Crystal record: GdGaGe (P-6m2)

This crystal was derived from NdGaGe (P-6m2; itself made from NdAlSi by substitution) by replacing Nd by Gd.

Structure relaxed by PBE in the program VASP. Also run on that structure: r2SCAN (VASP). Relaxed separately: the machine-learned potential MACE-MPA-0.

Computing times, on virtual CPUs of a shared server
Method | k-points | One run
PBE (VASP) | 9×9×8 | 3.4 min on 4 CPUs
r2SCAN (VASP) | 9×9×8 | 8 min on 2 CPUs
MACE-MPA-0 | n/a | under 1 s on 1 CPU
One run is the wall time to compute the 3-atom cell from scratch, at fixed geometry with those k-points, plus any analysis of its bands, orbitals and charges, which differs between methods.

A machine-learned potential finds that this structure, once disturbed, distorts and gains at least 26 meV per atom. PBE: The 4f electrons are frozen in the core as in Lu3+, so there are no 4f levels or moments; without U the 4f levels lie too near the Fermi level. r2SCAN: The 4f electrons are frozen in the core as in Lu3+, so there are no 4f levels or moments; without U the 4f levels lie too near the Fermi level. Bulk GdGaGe was computed with parallel spins. At its relaxed geometry under PBE, one antiparallel start ends within 15 meV per magnetic atom, so the true order is left open.

Property | Method and value
Formation energy (eV/atom) | PBE gives −0.629, MACE-MPA-0 gives −0.642
Spin moment per atom (μB) | PBE gives 2.33, r2SCAN gives 2.35
Volume per atom (Å³) | PBE gives 21.37, MACE-MPA-0 gives 21.20
Bulk modulus (GPa) | MACE-MPA-0 gives 76

It has no band gap in PBE.

At 0 K, MACE-MPA-0 finds it unstable, with imaginary vibration at the zone centre (down to 71i cm⁻¹).

{"space_group": "P-6m2 (No. 187)", "abc_angstrom": [4.27, 4.27, 4.06], "angles": [90, 90, 120], "sites": [["Ga", "1f", 0.6667, 0.3333, 0.5], ["Ge", "1d", 0.3333, 0.6667, 0.5], ["Gd", "1a", 0, 0, 0]]}